Crystal record: Ta2NbWAs4 (P3m1)

This crystal was modelled from Ta2NbWN4 (P3m1; itself made from NbN by substitution) by replacing N by As.

Method
The geometry is from PBEsol (VASP, 520 eV cutoff) under symmetry constraints. Values from the machine-learned potential PET-OMat-S follow a separate relaxation.

Computing times, on virtual CPUs of a shared server
Method | k-points | One run
PBEsol (VASP) | 13×13×3 | 5.7 min on 1 CPU
LAK (VASP) | 13×13×3 | 11 min on 2 CPUs
PET-OMat-S | n/a | under 1 s on 1 CPU
One run is the wall time to compute the 8-atom cell from scratch, at fixed geometry with those k-points, plus any analysis of its bands, orbitals and charges, which differs between methods.

A machine-learned potential finds that this structure, once disturbed, distorts and gains at least 189 meV per atom. The density of states is a broadened average over interpolated bands, and can be 20% or more from the value at the Fermi level itself.

Structure
data_Ta2NbWAs4
_symmetry_space_group_name_H-M 'P3m1'
_symmetry_Int_Tables_number 156
_cell_length_a 3.299
_cell_length_b 3.299
_cell_length_c 14.325
_cell_angle_alpha 90
_cell_angle_beta 90
_cell_angle_gamma 120
loop_
_atom_site_label
_atom_site_fract_x
_atom_site_fract_y
_atom_site_fract_z
As1 0.6667 0.3333 0.0063
As2 0.6667 0.3333 0.4981
As3 0.3333 0.6667 0.2473
As4 0 0 0.7502
Nb1 0.3333 0.6667 0.8711
Ta1 0 0 0.3702
Ta2 0.3333 0.6667 0.6271
W1 0 0 0.1297

Stability
At 0 K, PET-OMat-S finds it unstable, with imaginary vibration in a supercell of 32 atoms (down to 91i cm⁻¹).

Properties
Method | Formation energy (eV/atom) | Volume per atom (Å³) | Bulk modulus (GPa) | Density of states at E_F (states/eV per atom)
PBEsol | −0.160 | 16.88 | n/a | 0.66
PET-OMat-S | −0.098 | 17.43 | 156 | n/a

It has no band gap in PBEsol, and the states at the Fermi level are mainly Ta d, Nb d and W d.